Crystal record: Y2Sc2BiS3 (Cmmm)

Y2Sc2BiS3 was modelled from Sc4BiTe3 (Cmmm) by replacing 50% of the Sc by Y in an ordered pattern, then replacing Te by S.

How was it computed?
Our DFT code relaxed the cell in r2SCAN, with our DFT code's soft PAW datasets, plane waves to 500 eV, Gaussian smearing of 0.1 eV. A copy was also relaxed with the hybrid HSE06 (our DFT code), PBEsol (our DFT code) and the machine-learned potential PET-MAD-S 1.6.

Computing times, on virtual CPUs of a shared AMD EPYC server
Method | k-points | One run
r2SCAN (our DFT code) | 6×6×9 | 46 s on 1 CPU
r2SCAN (VASP) | 6×6×9 | not given
PBEsol (our DFT code) | 6×6×9 | 41 s on 1 CPU
SCAN (VASP) | 6×6×9 | not given
HSE06 (our DFT code) | 5×5×7 | 45 s on 4 CPUs
PET-MAD-S 1.6 | n/a | under 1 s on 1 CPU
One run is the wall time to compute the 8-atom cell from scratch, at fixed geometry with those k-points, plus any analysis of its bands, orbitals and charges, which differs between methods.

The formation energy's elemental references include the S8 molecule. HSE06 tends to make a metal's bands too wide and its moments too large, so a GGA is often nearer to measurement. The density of states is a broadened average over interpolated bands, and can be 20% or more from the value at the Fermi level itself.

Where are the atoms?
The crystal is orthorhombic (Cmmm). Its primitive cell in fractional coordinates:
a, b, c = 6.923, 6.923, 3.902 Å; α, β, γ = 90°, 90°, 110.58°
Sc 0.2819 0.2819 0.5
Sc 0.7181 0.7181 0.5
Y 0.7363 0.2637 0
Y 0.2637 0.7363 0
S 0.5 0.5 0
S 0 0.5 0.5
S 0.5 0 0.5
Bi 0 0 0

What does the calculation predict?
Property | r2SCAN | HSE06 | PBEsol | PET-MAD-S 1.6
Formation energy (eV/atom) | −1.836 | −1.761 | −1.701 | −1.833
Volume per atom (Å³) | 21.89 | 21.65 | 21.09 | 21.75
Bulk modulus (GPa) | n/a | 88 | 89 | 85
Density of states at E_F (states/eV per atom) | 0.42 | 0.36 | 0.43 | n/a
Shear modulus (GPa) | n/a | n/a | 44 | 48
Debye temperature from elasticity (K) | n/a | n/a | 334 | 353
Highest phonon at Γ (cm⁻¹) | n/a | 333 | 344 | 318

It has no band gap in r2SCAN, and the states at the Fermi level are mainly Sc d and Y d. It has none in HSE06 either.

What is known of its stability?
At 0 K, PBEsol finds no imaginary vibration at the zone centre.